Monoclinic CuAg3Cd2Ge2S4Se4 from first principles

This crystal was built from Cu2CdGeS2Se2 (Fmm2) by replacing 75% of the Cu by Ag in an ordered pattern.

How was it computed?
VASP relaxed the cell in HSE06, with PBE PAW potentials (S, Cu, Ge_d, Se, Ag, Cd), a 500 eV cutoff, Gaussian smearing of 0.02 eV, 25% exact exchange screened at 0.2 1/Å, and energies, forces and stresses corrected to twice the k-points along each axis by r2SCAN's change. A copy was also relaxed with r2SCAN (VASP).

Computing times, on virtual CPUs of a shared Intel Xeon server
Method | k-points | One run
HSE06 (VASP) | 2×2×2 | not given
r2SCAN (VASP) | 4×4×3 | not given
TASK (GPAW) | 4×4×3 | 3.7 min on 6 CPUs
SCAN0 (VASP) | 2×2×2 | not given
One run is the wall time to compute the 16-atom cell from scratch, at fixed geometry with those k-points, plus any analysis of its bands, orbitals and charges, which differs between methods. Semilocal runs correct the energies, forces and stresses of HSE06 (VASP) for a coarse k-mesh, and a single run's time leaves them out.

The formation energy's elemental references include the S8 molecule. The HSE06 k-mesh is coarse, which can put its gap about 0.1 eV off.

What does the calculation predict?
Band gap (eV): HSE06 gives 1.18, r2SCAN gives 0.42
Formation energy (eV/atom): HSE06 gives −0.427, r2SCAN gives −0.409
Volume per atom (Å³): HSE06 gives 24.03, r2SCAN gives 23.76

In HSE06 the gap is direct in this ordered cell. SCAN0 typically makes a semiconductor's gap 0.7 eV too wide. The hybrid SCAN0 in the program VASP disagrees on the band gap, giving 1.98 eV. PBEsol in the program GPAW disagrees on the band gap, giving 0.02 eV. mBJ in the program VASP has no result, as it failed a test of convergence.

What is known of its stability?
At 0 K, the machine-learned potential PET-OMat-S finds no imaginary vibration at the zone centre. Its HSE06 energy of mixing from Cu2CdGeS2Se2 and Ag2CdGeS2Se2 in the Fmm2 structure is +6 meV/atom.

Where are the atoms?
The crystal is monoclinic (C2). Its primitive cell in extended XYZ format, in Å:
16
Lattice="-0.01 4.1099 -5.8077 -0.01 4.1099 5.8077 8.0542 -0.0202 0" pbc="T T T"
S 2.231 4.12 4.39
S 6.245 3.955 -1.304
S 5.816 4.235 4.504
S 1.776 4.09 -1.417
Ag 1.998 6.16 0.005
Ag 2.009 2.05 0.128
Ag 6.026 6.15 -0.097
Cu 6.036 2.04 0.009
Ge 4.054 4.144 3.098
Ge 8.008 4.045 -2.71
Se 4.037 6.009 1.667
Se 7.909 1.829 1.651
Se 4.163 2.251 1.651
Se 8.014 6.29 1.667
Cd 4.036 4.125 -2.698
Cd 8.026 4.065 3.11